Trigonal Na2LiOs2O6 from first principles

Na2LiOs2O6 was modelled from Rb2LiOs2O6 (R-3) by replacing Rb by K, then replacing K by Na.

Quantum ESPRESSO relaxed the cell in PBE, with GBRV 1.5 ultrasoft PBE pseudopotentials, cutoffs of 45 Ry for the orbitals and 360 Ry for the density, and Gaussian smearing of 0.1 eV. That geometry also served for r2SCAN (VASP). A copy was also relaxed with the machine-learned potential MACE-MPA-0.

Computing times, on virtual CPUs of a shared server
Method | k-points | One run
PBE (Quantum ESPRESSO) | 7×7×7 | 2.6 min on 8 CPUs
r2SCAN (VASP) | 7×7×7 | not given
MACE-MPA-0 | n/a | under 1 s on 1 CPU
One run is the wall time to compute the 11-atom cell from scratch, at fixed geometry with those k-points, plus any analysis of its bands, orbitals and charges, which differs between methods.

A machine-learned potential finds that this structure, once disturbed, distorts and gains at least 34 meV per atom. The density of states is a broadened average over interpolated bands, and can be 20% or more from the value at the Fermi level itself. PBE often misses the gap of magnetic compounds like this one. The spins were started parallel, and another order may lie lower.

data_Na2LiOs2O6
_symmetry_space_group_name_H-M 'R-3'
_symmetry_Int_Tables_number 148
_cell_length_a 4.967
_cell_length_b 4.967
_cell_length_c 17.364
_cell_angle_alpha 90
_cell_angle_beta 90
_cell_angle_gamma 120
loop_
_atom_site_label
_atom_site_fract_x
_atom_site_fract_y
_atom_site_fract_z
Li1 0 0 0
O1 0.3312 0.0034 0.2665
Na1 0 0 0.1616
Os1 0 0 0.3363

At 0 K, MACE-MPA-0 finds it unstable, with imaginary vibration at the zone centre (down to 44i cm⁻¹).

Property | Method and value
Formation energy (eV/atom) | PBE gives −1.272, MACE-MPA-0 gives −1.422
Spin moment per atom (μB) | PBE gives 0.07, r2SCAN gives 0.08
Volume per atom (Å³) | PBE gives 11.24, MACE-MPA-0 gives 11.87
Density of states within 0.4 eV of E_F (states/eV per atom) | PBE gives 0.45, r2SCAN gives 0.41

It has no band gap in PBE, and the states at the Fermi level are mainly Os d and O p.